Relaxed structures: In5GaAs2Sb4

In In5GaAs2Sb4, one In atom in 15 (site 2 of 5) was replaced by Ti or Sn. All runs used one cell of 36 atoms, in which the atoms and the lattice relaxed.

In5GaAs2Sb4 (Cm), relaxed in SG4 (VASP):
{"group": "Cm", "cell": {"a": 19.421, "b": 4.453, "c": 8.912, "beta": 103.23}, "sites": [["As", "2a", 0.0801, 0, 0.8065], ["As", "2a", 0.2521, 0.5, 0.1169], ["Ga", "2a", 0.0028, 0, 0.9927], ["In", "2a", 0.0054, 0, 0.5135], ["In", "2a", 0.1588, 0.5, 0.847], ["In", "2a", 0.1715, 0.5, 0.3176], ["In", "2a", 0.3305, 0, 0.1572], ["In", "2a", 0.3319, 0, 0.6732], ["Sb", "2a", 0.0825, 0, 0.2778], ["Sb", "2a", 0.2434, 0.5, 0.6284], ["Sb", "2a", 0.4158, 0, 0.4585], ["Sb", "2a", 0.4253, 0, 0.9609]]}

In5GaAs2Sb4 (started in Cm), relaxed in HSE06 (our DFT code):
36
Lattice="2.0401 -4.4788 -8.7076 9.6573 6.7152 -0.0062 9.6562 -6.7136 -0.0104" pbc="T T T"
As 6.665 -6.719 -7.682
As 16.322 -4.48 -7.69
As 6.665 -2.242 -7.681
In 8.122 -4.481 -7.338
In 17.779 -2.242 -7.345
In 8.122 -0.005 -7.336
Sb 12.728 -6.713 -6.298
Sb 12.728 -2.237 -6.297
Sb 12.728 2.24 -6.295
In 14.333 -4.475 -5.943
In 4.677 -2.237 -5.934
In 14.334 0.001 -5.942
Sb 9.132 -4.475 -4.713
Sb 18.789 -2.236 -4.72
Sb 9.133 0.001 -4.711
In 10.733 -6.714 -4.259
In 10.733 -2.237 -4.257
In 10.734 2.239 -4.256
Sb 15.13 -4.475 -3.257
Sb 15.131 0.002 -3.256
Sb 5.474 -2.237 -3.248
In 16.72 -2.237 -2.857
In 7.063 -4.475 -2.849
In 7.063 0.001 -2.848
As 11.606 -2.239 -1.703
As 1.949 -0.002 -1.694
As 11.606 2.237 -1.702
In 13.061 -4.477 -1.356
In 13.061 -0.001 -1.354
In 3.404 -2.24 -1.347
Sb 8.293 -4.477 -0.363
Sb 8.294 0 -0.362
Sb 8.294 4.476 -0.361
Ga 9.722 -2.239 -0.063
Ga 0.066 -0.001 -0.054
Ga 9.723 2.238 -0.062

Ti substituting for In (site 2 of 5) in In5GaAs2Sb4 (Cm), 1 in 15, spin-polarized, relaxed in r2SCAN (our DFT code):
36
Lattice="2.0362 -4.4744 -8.6528 9.7681 6.7105 0.023 9.7685 -6.7111 0.0223" pbc="T T T"
As 6.755 -6.663 -7.641
As 16.484 -4.475 -7.608
As 6.754 -2.285 -7.627
Ti 8.076 -4.474 -7.323
In 17.941 -2.232 -7.286
In 8.159 -0.005 -7.24
Sb 12.874 -6.722 -6.225
Sb 12.871 -2.227 -6.213
Sb 12.861 2.237 -6.22
In 14.5 -4.475 -5.861
In 4.753 -2.241 -5.895
In 14.521 0.004 -5.884
Sb 9.24 -4.474 -4.84
Sb 18.993 -2.234 -4.656
Sb 9.191 -0.003 -4.597
In 10.854 -6.702 -4.209
In 10.844 -2.243 -4.204
In 10.845 2.234 -4.199
Sb 15.291 -4.475 -3.163
Sb 5.535 -2.247 -3.195
Sb 15.312 0.009 -3.187
In 7.202 -4.472 -2.889
In 16.919 -2.239 -2.781
In 7.124 -0.002 -2.695
As 11.72 -2.233 -1.66
As 1.959 0 -1.684
As 11.715 2.231 -1.651
In 13.177 -4.463 -1.286
In 3.413 -2.253 -1.323
In 13.191 0.003 -1.313
Sb 8.403 -4.472 -0.361
Sb 8.385 4.471 -0.295
Sb 8.349 -0.002 -0.154
Ga 0.073 -0.001 -0.062
Ga 9.841 -2.231 -0.036
Ga 9.836 2.231 -0.024

Ti substituting for In (site 2 of 5) in In5GaAs2Sb4 (Cm), 1 in 15, spin-polarized, relaxed in PBEsol (our DFT code):
36
Lattice="2.0244 -4.458 -8.6111 9.7079 6.6873 0.0214 9.7088 -6.6886 0.0226" pbc="T T T"
As 6.75 -6.63 -7.61
As 16.386 -4.462 -7.577
As 6.749 -2.286 -7.594
Ti 7.998 -4.459 -7.293
In 17.835 -2.235 -7.251
In 8.115 0.005 -7.194
Sb 12.803 -6.7 -6.198
Sb 12.798 -2.216 -6.183
Sb 12.789 2.231 -6.193
In 4.74 -2.238 -5.869
In 14.447 0.012 -5.861
In 14.415 -4.458 -5.835
Sb 9.158 -4.458 -4.864
Sb 18.879 -2.229 -4.631
Sb 9.134 0.002 -4.559
In 10.786 -6.676 -4.2
In 10.775 -2.237 -4.191
In 10.792 2.228 -4.177
Sb 5.503 -2.242 -3.178
Sb 15.221 0.011 -3.173
Sb 15.193 -4.458 -3.148
In 7.164 -4.457 -2.877
In 16.81 -2.232 -2.764
In 7.072 0 -2.665
As 11.641 -2.228 -1.655
As 1.945 0.003 -1.686
As 11.642 2.22 -1.638
In 13.09 -4.451 -1.277
In 3.386 -2.24 -1.318
In 13.105 -0.001 -1.313
Sb 8.353 -4.46 -0.358
Sb 8.333 4.457 -0.291
Ga 0.073 -0.003 -0.063
Sb 8.263 -0.002 -0.117
Ga 9.769 -2.225 -0.034
Ga 9.763 2.223 -0.02

Sn substituting for In (site 2 of 5) in In5GaAs2Sb4 (Cm), 1 in 15, relaxed in r2SCAN (our DFT code):
36
Lattice="2.0588 -4.5188 -8.7068 9.7696 6.7771 -0.0018 9.7709 -6.7791 -0.0015" pbc="T T T"
As 6.737 -6.838 -7.679
As 16.499 -4.518 -7.687
As 6.736 -2.202 -7.68
Sn 8.143 -4.521 -7.343
In 17.964 -2.297 -7.344
In 8.186 0.038 -7.328
Sb 12.885 -6.775 -6.291
Sb 12.881 -2.265 -6.292
Sb 12.882 2.258 -6.295
In 14.517 -4.518 -5.934
In 4.735 -2.258 -5.929
In 14.505 -0.004 -5.93
Sb 9.262 -4.524 -4.705
Sb 19.021 -2.267 -4.716
Sb 9.242 0.01 -4.7
In 10.88 -6.802 -4.255
In 10.87 -2.238 -4.26
In 10.873 2.26 -4.248
Sb 15.308 -4.514 -3.227
Sb 5.536 -2.258 -3.226
Sb 15.306 -0.011 -3.229
In 7.141 -4.524 -2.858
In 16.936 -2.261 -2.849
In 7.145 0.004 -2.843
As 11.733 -2.257 -1.701
As 1.976 0.002 -1.691
As 11.74 2.252 -1.697
In 13.181 -4.512 -1.35
In 3.411 -2.265 -1.345
In 13.184 -0.003 -1.34
Sb 8.396 -4.531 -0.351
Sb 8.405 -0.001 -0.33
Sb 8.392 4.528 -0.331
Ga 9.846 -2.284 -0.066
Ga 0.081 -0.001 -0.074
Ga 9.847 2.282 -0.066

Sn substituting for In (site 2 of 5) in In5GaAs2Sb4 (Cm), 1 in 15, relaxed in PBEsol (our DFT code):
36
Lattice="2.0535 -4.4907 -8.6731 9.725 6.7348 -0.0062 9.7265 -6.7369 -0.0061" pbc="T T T"
As 6.711 -6.779 -7.652
As 16.435 -4.49 -7.662
As 6.712 -2.206 -7.649
Sn 8.132 -4.493 -7.309
In 17.895 -2.274 -7.323
In 8.162 0.028 -7.295
Sb 12.834 -6.734 -6.276
Sb 12.83 -2.249 -6.276
Sb 12.815 2.243 -6.277
In 14.459 -4.49 -5.92
In 4.715 -2.253 -5.908
In 14.442 0.004 -5.913
Sb 9.223 -4.495 -4.677
Sb 18.932 -2.252 -4.704
Sb 9.202 0.008 -4.676
In 10.84 -6.762 -4.251
In 10.835 -2.224 -4.251
In 10.826 2.248 -4.235
Sb 15.233 -4.485 -3.222
Sb 5.504 -2.244 -3.216
Sb 15.228 -0.013 -3.223
In 7.1 -4.497 -2.85
In 16.854 -2.247 -2.845
In 7.105 0.004 -2.836
As 11.685 -2.246 -1.7
As 1.961 0.003 -1.69
As 11.691 2.24 -1.696
In 13.121 -4.491 -1.35
In 3.392 -2.244 -1.343
In 13.124 -0.004 -1.336
Sb 8.355 -4.501 -0.358
Sb 8.37 -0.001 -0.341
Sb 8.349 4.498 -0.335
Ga 9.8 -2.272 -0.072
Ga 0.072 -0.002 -0.076
Ga 9.801 2.27 -0.072

Sn substituting for In (site 2 of 5) in In5GaAs2Sb4 (Cm), 1 in 15, relaxed in SG4 (VASP):
36
Lattice="2.051 -4.4884 -8.6587 9.7113 6.7316 -0.0067 9.713 -6.7339 -0.0063" pbc="T T T"
As 16.417 -4.488 -7.654
As 6.71 -6.78 -7.643
As 6.71 -2.202 -7.64
Sn 8.116 -4.492 -7.3
In 17.872 -2.276 -7.313
In 8.151 0.031 -7.285
Sb 12.817 -6.73 -6.267
Sb 12.813 -2.249 -6.267
Sb 12.8 2.242 -6.269
In 14.444 -4.487 -5.914
In 4.714 -2.25 -5.903
In 14.428 0.002 -5.908
Sb 9.21 -4.494 -4.672
Sb 18.906 -2.251 -4.696
Sb 9.188 0.008 -4.667
In 10.827 -6.759 -4.242
In 10.819 -2.223 -4.244
In 10.814 2.247 -4.228
Sb 15.206 -4.482 -3.215
Sb 5.49 -2.242 -3.209
Sb 15.201 -0.013 -3.216
In 7.087 -4.494 -2.846
In 16.828 -2.246 -2.839
In 7.091 0.005 -2.827
As 11.665 -2.245 -1.696
As 1.96 0.003 -1.685
As 11.673 2.238 -1.692
In 13.096 -4.486 -1.344
In 3.381 -2.245 -1.337
In 13.098 -0.005 -1.332
Sb 8.348 -4.5 -0.358
Sb 8.36 -0.001 -0.336
Sb 8.342 4.496 -0.332
Ga 9.785 -2.27 -0.073
Ga 0.074 -0.001 -0.078
Ga 9.786 2.268 -0.073

Sn substituting for In (site 2 of 5) in In5GaAs2Sb4 (Cm), 1 in 15, relaxed in HSE06 (our DFT code):
36
Lattice="2.0599 -4.5143 -8.7155 9.7583 6.7666 -0.0037 9.763 -6.7735 -0.0041" pbc="T T T"
As 6.734 -6.807 -7.685
As 16.485 -4.517 -7.694
As 6.731 -2.224 -7.685
In 17.948 -2.292 -7.351
Sn 8.152 -4.516 -7.344
In 8.181 0.03 -7.328
Sb 12.878 -6.774 -6.299
Sb 12.876 -2.264 -6.295
Sb 12.86 2.251 -6.298
In 14.505 -4.518 -5.94
In 4.729 -2.265 -5.931
In 14.49 0.001 -5.933
Sb 9.256 -4.519 -4.712
Sb 19.003 -2.271 -4.727
Sb 9.235 0.006 -4.702
In 10.87 -6.799 -4.272
In 10.864 -2.236 -4.27
In 10.859 2.256 -4.25
Sb 15.3 -4.511 -3.237
Sb 5.534 -2.259 -3.233
Sb 15.294 -0.016 -3.236
In 7.135 -4.521 -2.867
In 16.924 -2.262 -2.858
In 7.136 0.002 -2.852
As 11.727 -2.26 -1.711
As 1.971 0.002 -1.708
As 11.732 2.247 -1.7
In 13.175 -4.516 -1.36
In 3.41 -2.256 -1.352
In 13.177 -0.007 -1.344
Sb 8.379 -4.527 -0.357
Sb 8.39 -0.004 -0.336
Sb 8.373 4.518 -0.333
Ga 9.838 -2.287 -0.068
Ga 0.077 -0.001 -0.075
Ga 9.838 2.28 -0.062
